Crystal record: Mo3WReS9Te (Cm)

This crystal was derived from Mo4ReS9Te (Cm; itself made from MoS2 by substitution) by replacing 25% of the Mo by W in an ordered pattern.

The geometry is from r2SCAN+D3(BJ) (500 eV cutoff) under symmetry constraints. Values from the hybrid HSE06+D3(BJ) follow a separate relaxation.

Computing times, on virtual CPUs of a shared AMD EPYC server
Method | k-points | One run
r2SCAN+D3(BJ) | 9×9×3 | 2.2 min on 4 CPUs
r2SCAN | 9×9×3 | 2.6 min on 2 CPUs
HSEsol | 9×9×3 | 3.1 min on 16 CPUs
HSE06+D3(BJ) | 9×9×3 | 2.1 min on 16 CPUs
One run is the wall time to compute the 15-atom cell from scratch, at fixed geometry with those k-points, plus any analysis of its bands, orbitals and charges, which differs between methods.

r2SCAN+D3(BJ) tends to overstate a metal's moments. The formation energy's elemental references include the S8 molecule. HSE06+D3(BJ): In tests on layered crystals, this functional made a layer's own lattice about 1% too small, and put the layers about 3% too close. HSE06+D3(BJ) tends to make a metal's bands too wide and its moments too large, so a GGA is often nearer to measurement. The density of states is a broadened average over interpolated bands, and can be 20% or more from the value at the Fermi level itself. The spins were started parallel, and another order may lie lower.

The crystal is monoclinic (Cm). Its primitive cell in POSCAR format:
Mo3WReS9Te
1.0
0.573 -3.176 0
8.5972 3.1908 0.0699
-0.8653 -0.1561 9.689
S W Mo Te Re
9 1 3 1 1
Direct
0.5306 0.0612 0.1815
0.4021 0.8042 0.9517
0.6018 0.2037 0.5561
0.9286 0.8572 0.3777
0.7999 0.5999 0.1515
0.1297 0.2595 0.9833
0.9996 0.9992 0.7535
0.3314 0.6628 0.5682
0.201 0.402 0.3456
0.9992 0.9984 0.0008
0.2002 0.4004 0.5911
0.3983 0.7966 0.1975
0.5972 0.1945 0.8039
0.7469 0.4939 0.8043
0.7973 0.5946 0.3953

Its r2SCAN+D3(BJ) energy of mixing from Mo4ReS9Te and W4ReS9Te in the Cm structure is −4 meV/atom.

Formation energy (eV/atom): r2SCAN+D3(BJ) gives −0.834, HSE06+D3(BJ) gives −0.847
Spin moment per atom (μB): r2SCAN+D3(BJ) gives 0.04, HSE06+D3(BJ) gives 0.06
Volume per atom (Å³): r2SCAN+D3(BJ) gives 18.83, HSE06+D3(BJ) gives 17.37
Density of states within 0.4 eV of E_F (states/eV per atom): r2SCAN+D3(BJ) gives 0.38, HSE06+D3(BJ) gives 0.22

It has no band gap in r2SCAN+D3(BJ), and the states at the Fermi level are mainly Mo d, S p and Re d. It has none in HSEsol or HSE06+D3(BJ) either.